Relaxed structures: Mg2SnSiN4

The amount of P in Mg2SnSiN4 was varied, by putting it in place of one N atom (next to 2 Si) in cells of 32 and 16 atoms. In each cell the atoms and the lattice relaxed.

P substituting for N (next to 2 Si) in Mg2SnSiN4 (P2221), 6.25% P, relaxed in HSE06:
32
Lattice="-4.7896 -0.0254 -4.7754 4.7896 -0.0254 -4.7754 0 -8.8931 -0.0478" pbc="T T T"
Mg -0.004 -7.633 -8.426
Si -0.079 -3.378 -8.195
N -1.275 -8.9 -7.233
N 1.045 -2.41 -7.243
N -0.924 -4.494 -7.131
N 1.083 -6.478 -6.986
Mg -2.183 -3.275 -6.106
Sn -2.424 -7.69 -6.024
Sn 2.356 -7.739 -6.001
Si 0.003 -5.498 -5.97
Mg 2.378 -3.529 -5.983
Mg -0.006 -1.171 -5.948
N 3.645 -6.462 -5.062
N -1.042 -6.556 -5.006
P -3.68 -4.472 -4.799
N 0.886 -4.472 -4.799
N -3.568 -0.025 -4.775
N 1.218 -0.025 -4.775
N -1.042 -2.388 -4.592
N 3.645 -2.482 -4.536
Mg -0.006 -7.773 -3.651
Mg 2.378 -5.415 -3.616
Si 0.003 -3.445 -3.629
Sn -2.424 -1.254 -3.575
Sn 2.356 -1.205 -3.597
Mg -2.183 -5.668 -3.492
N 1.083 -2.466 -2.613
N -0.924 -4.45 -2.468
N 1.045 -6.534 -2.356
N -1.275 -0.044 -2.365
Si -0.079 -5.566 -1.404
Mg -0.004 -1.311 -1.173

P substituting for N (next to 2 Si) in Mg2SnSiN4 (P2221), 6.25% P, relaxed in PBEsol:
32
Lattice="-4.8057 -0.0249 -4.7924 4.8057 -0.0249 -4.7924 0 -8.8892 -0.0471" pbc="T T T"
Mg -0.004 -7.621 -8.456
Si -0.08 -3.38 -8.223
N -1.268 -8.891 -7.261
N 1.046 -2.414 -7.26
N -0.931 -4.498 -7.155
N 1.087 -6.468 -7.017
Mg -2.189 -3.268 -6.13
Sn -2.435 -7.685 -6.044
Sn 2.366 -7.734 -6.02
Si 0.003 -5.496 -5.988
Mg 2.386 -3.529 -6.005
Mg -0.007 -1.167 -5.972
N 3.658 -6.447 -5.072
N -1.042 -6.552 -5.016
P -3.688 -4.47 -4.816
N 0.891 -4.47 -4.816
N -3.595 -0.025 -4.792
N 1.212 -0.025 -4.792
N 3.658 -2.492 -4.56
N -1.042 -2.387 -4.615
Mg -0.007 -7.772 -3.66
Mg 2.386 -5.411 -3.627
Si 0.003 -3.443 -3.643
Sn -2.435 -1.254 -3.588
Sn 2.366 -1.205 -3.612
Mg -2.189 -5.671 -3.501
N 1.087 -2.471 -2.615
N -0.931 -4.441 -2.477
N 1.046 -6.525 -2.371
N -1.268 -0.048 -2.371
Si -0.08 -5.559 -1.409
Mg -0.004 -1.318 -1.176

P substituting for N (next to 2 Si) in Mg2SnSiN4 (P2221), 6.25% P, relaxed in r2SCAN:
32
Lattice="-4.7962 -0.0253 -4.7772 4.7962 -0.0253 -4.7772 0 -8.9233 -0.0475" pbc="T T T"
Mg -0.005 -7.659 -8.429
Si -0.079 -3.391 -8.198
N -1.267 -8.928 -7.236
N 1.043 -2.422 -7.241
N -0.926 -4.51 -7.133
N 1.082 -6.496 -6.992
Mg -2.188 -3.288 -6.111
Sn 2.36 -7.765 -6.003
Sn -2.427 -7.715 -6.026
Si 0.003 -5.516 -5.971
Mg 2.382 -3.537 -5.984
Mg -0.007 -1.176 -5.951
N 3.653 -6.48 -5.059
N -1.04 -6.573 -5.002
P -3.684 -4.487 -4.801
N 0.89 -4.487 -4.801
N -3.583 -0.025 -4.777
N 1.209 -0.025 -4.777
N -1.04 -2.401 -4.6
N 3.653 -2.494 -4.542
Mg -0.007 -7.798 -3.651
Mg 2.382 -5.437 -3.618
Si 0.003 -3.458 -3.631
Sn -2.427 -1.259 -3.576
Sn 2.36 -1.209 -3.599
Mg -2.188 -5.686 -3.491
N 1.082 -2.478 -2.61
N -0.926 -4.464 -2.469
N 1.043 -6.552 -2.361
N -1.267 -0.046 -2.366
Si -0.079 -5.583 -1.404
Mg -0.005 -1.315 -1.173

P substituting for N (next to 2 Si) in Mg2SnSiN4 (P2221), 12.5% P, relaxed in HSE06:
16
Lattice="0 0.0649 4.8712 4.8472 0 0 0 9.0255 0.1225" pbc="T T T"
N 1.22 0 0
P 1.076 4.513 0.061
N 3.735 6.664 0.376
Mg 4.839 1.203 1.172
Sn 2.354 7.846 1.338
Mg 2.639 3.339 1.354
Si 4.773 5.709 1.457
N 3.511 0.032 2.436
N 1.039 6.69 2.424
N 3.905 4.545 2.497
N 1.039 2.4 2.57
Si 4.773 3.381 3.537
Mg 2.639 5.751 3.64
Sn 2.354 1.244 3.656
Mg 4.839 7.887 3.822
N 3.735 2.426 4.617

P substituting for N (next to 2 Si) in Mg2SnSiN4 (P2221), 12.5% P, relaxed in PBEsol:
16
Lattice="0 0.0649 4.8864 4.8605 0 0 0 9.0251 0.1229" pbc="T T T"
N 1.211 0 0
P 1.08 4.513 0.061
N 3.748 6.658 0.369
Mg 4.852 1.205 1.177
Sn 2.361 7.845 1.34
Mg 2.645 3.335 1.361
Si 4.786 5.707 1.461
N 3.534 0.032 2.443
N 1.043 6.682 2.441
N 3.911 4.545 2.505
N 1.043 2.408 2.568
Si 4.786 3.383 3.548
Mg 2.645 5.755 3.649
Sn 2.361 1.245 3.669
Mg 4.852 7.885 3.833
N 3.748 2.432 4.64

P substituting for N (next to 2 Si) in Mg2SnSiN4 (P2221), 12.5% P, relaxed in r2SCAN:
16
Lattice="0 0.0641 4.8725 4.8531 0 0 0 9.0579 0.1207" pbc="T T T"
N 1.212 0 0
P 1.08 4.529 0.06
N 3.743 6.683 0.368
Mg 4.843 1.208 1.174
Sn 2.358 7.874 1.335
Mg 2.64 3.349 1.357
Si 4.779 5.727 1.454
N 3.527 0.032 2.436
N 1.038 6.709 2.427
N 3.908 4.561 2.497
N 1.038 2.413 2.566
Si 4.779 3.395 3.539
Mg 2.64 5.773 3.636
Sn 2.358 1.248 3.658
Mg 4.843 7.914 3.819
N 3.743 2.439 4.625
